Relaxed structures: C10H8

Hydrostatic pressure was applied to C10H8. The atoms and the lattice relaxed at each pressure.

C10H8 (P21/c), relaxed in HSE06+D3(BJ) (VASP):
{"group": "P2_1/c", "cell": {"a": 7.749, "b": 5.86, "c": 8.016, "beta": 114.52}, "sites": [["C", "4e", 0.037, 0.6073, 0.4892], ["C", "4e", 0.0779, 0.2458, 0.6531], ["C", "4e", 0.2235, 0.6668, 0.6111], ["C", "4e", 0.2579, 0.1912, 0.2699], ["C", "4e", 0.3313, 0.5214, 0.7485], ["H", "4e", 0.0208, 0.0827, 0.6689], ["H", "4e", 0.2788, 0.6693, 0.0943], ["H", "4e", 0.3437, 0.1947, 0.8794], ["H", "4e", 0.4736, 0.571, 0.8412]]}

C10H8 (P21/c), at 0.5 GPa, relaxed in r2SCAN+D3(BJ) (our DFT code):
{"group": "P2_1/c", "cell": {"a": 7.625, "b": 5.801, "c": 7.839, "beta": 113.83}, "sites": [["C", "4e", 0.0374, 0.6091, 0.4892], ["C", "4e", 0.0789, 0.2412, 0.6537], ["C", "4e", 0.2259, 0.6689, 0.612], ["C", "4e", 0.261, 0.1951, 0.2722], ["C", "4e", 0.335, 0.5208, 0.7509], ["H", "4e", 0.0213, 0.0757, 0.6689], ["H", "4e", 0.2816, 0.6653, 0.0948], ["H", "4e", 0.3478, 0.1888, 0.8823], ["H", "4e", 0.4785, 0.571, 0.8443]]}

C10H8 (P21/c), at 0.5 GPa, relaxed in rVV10 (our DFT code):
{"group": "P2_1/c", "cell": {"a": 7.672, "b": 5.813, "c": 7.873, "beta": 114.16}, "sites": [["C", "4e", 0.0375, 0.6094, 0.4889], ["C", "4e", 0.0798, 0.2406, 0.6548], ["C", "4e", 0.2271, 0.6689, 0.6117], ["C", "4e", 0.263, 0.1959, 0.2733], ["C", "4e", 0.337, 0.5203, 0.7513], ["H", "4e", 0.0224, 0.0745, 0.6704], ["H", "4e", 0.2833, 0.6649, 0.0941], ["H", "4e", 0.3505, 0.1876, 0.8841], ["H", "4e", 0.4815, 0.5704, 0.8447]]}

C10H8 (P21/c), at 0.5 GPa, relaxed in HSE06+D3(BJ) (VASP):
{"group": "P2_1/c", "cell": {"a": 7.638, "b": 5.797, "c": 7.857, "beta": 114.0}, "sites": [["C", "4e", 0.0373, 0.6087, 0.4893], ["C", "4e", 0.0788, 0.2419, 0.6538], ["C", "4e", 0.2254, 0.6686, 0.6121], ["C", "4e", 0.2603, 0.1945, 0.272], ["C", "4e", 0.3342, 0.5211, 0.7506], ["H", "4e", 0.0213, 0.0765, 0.6691], ["H", "4e", 0.2809, 0.6653, 0.0951], ["H", "4e", 0.3471, 0.1896, 0.8822], ["H", "4e", 0.4777, 0.5715, 0.8442]]}

C10H8 (P21/c), at 1 GPa, relaxed in r2SCAN+D3(BJ) (our DFT code):
{"group": "P2_1/c", "cell": {"a": 7.537, "b": 5.749, "c": 7.736, "beta": 113.43}, "sites": [["C", "4e", 0.0377, 0.6103, 0.4892], ["C", "4e", 0.0796, 0.2385, 0.6544], ["C", "4e", 0.2272, 0.6708, 0.6128], ["C", "4e", 0.2627, 0.1968, 0.2741], ["C", "4e", 0.337, 0.5214, 0.7528], ["H", "4e", 0.0217, 0.0712, 0.6694], ["H", "4e", 0.2834, 0.6617, 0.0954], ["H", "4e", 0.3501, 0.1857, 0.8849], ["H", "4e", 0.4814, 0.5726, 0.8469]]}

C10H8 (P21/c), at 1 GPa, relaxed in rVV10 (our DFT code):
{"group": "P2_1/c", "cell": {"a": 7.598, "b": 5.764, "c": 7.77, "beta": 113.75}, "sites": [["C", "4e", 0.0378, 0.6104, 0.4889], ["C", "4e", 0.0805, 0.2384, 0.6557], ["C", "4e", 0.2283, 0.6706, 0.6122], ["C", "4e", 0.2645, 0.1975, 0.2751], ["C", "4e", 0.3387, 0.5208, 0.7528], ["H", "4e", 0.0227, 0.0706, 0.6711], ["H", "4e", 0.2847, 0.6618, 0.0943], ["H", "4e", 0.3524, 0.1849, 0.8867], ["H", "4e", 0.4838, 0.5718, 0.8468]]}

C10H8 (P21/c), at 1 GPa, relaxed in HSE06+D3(BJ) (VASP):
{"group": "P2_1/c", "cell": {"a": 7.54, "b": 5.744, "c": 7.749, "beta": 113.55}, "sites": [["C", "4e", 0.0375, 0.6097, 0.4892], ["C", "4e", 0.0795, 0.2391, 0.6544], ["C", "4e", 0.2269, 0.6705, 0.6129], ["C", "4e", 0.2621, 0.1964, 0.2738], ["C", "4e", 0.3365, 0.5216, 0.7523], ["H", "4e", 0.0216, 0.0717, 0.6695], ["H", "4e", 0.2828, 0.6617, 0.0959], ["H", "4e", 0.3494, 0.1864, 0.8848], ["H", "4e", 0.4809, 0.5729, 0.8466]]}

C10H8 (P21/c), at 1.5 GPa, relaxed in r2SCAN+D3(BJ) (our DFT code):
{"group": "P2_1/c", "cell": {"a": 7.462, "b": 5.716, "c": 7.642, "beta": 113.03}, "sites": [["C", "4e", 0.0377, 0.611, 0.4892], ["C", "4e", 0.0802, 0.2366, 0.655], ["C", "4e", 0.2283, 0.6722, 0.6135], ["C", "4e", 0.2642, 0.1982, 0.2754], ["C", "4e", 0.3387, 0.5218, 0.7542], ["H", "4e", 0.0223, 0.0678, 0.6697], ["H", "4e", 0.2845, 0.659, 0.0962], ["H", "4e", 0.3521, 0.1835, 0.8868], ["H", "4e", 0.4836, 0.5738, 0.8489]]}

C10H8 (P21/c), at 1.5 GPa, relaxed in rVV10 (our DFT code):
{"group": "P2_1/c", "cell": {"a": 7.517, "b": 5.732, "c": 7.685, "beta": 113.34}, "sites": [["C", "4e", 0.0377, 0.6114, 0.4889], ["C", "4e", 0.081, 0.236, 0.6558], ["C", "4e", 0.2292, 0.6721, 0.6129], ["C", "4e", 0.2659, 0.1988, 0.2762], ["C", "4e", 0.3403, 0.5214, 0.7542], ["H", "4e", 0.0233, 0.0667, 0.6708], ["H", "4e", 0.2857, 0.6588, 0.0951], ["H", "4e", 0.3543, 0.1827, 0.8882], ["H", "4e", 0.486, 0.5732, 0.8488]]}
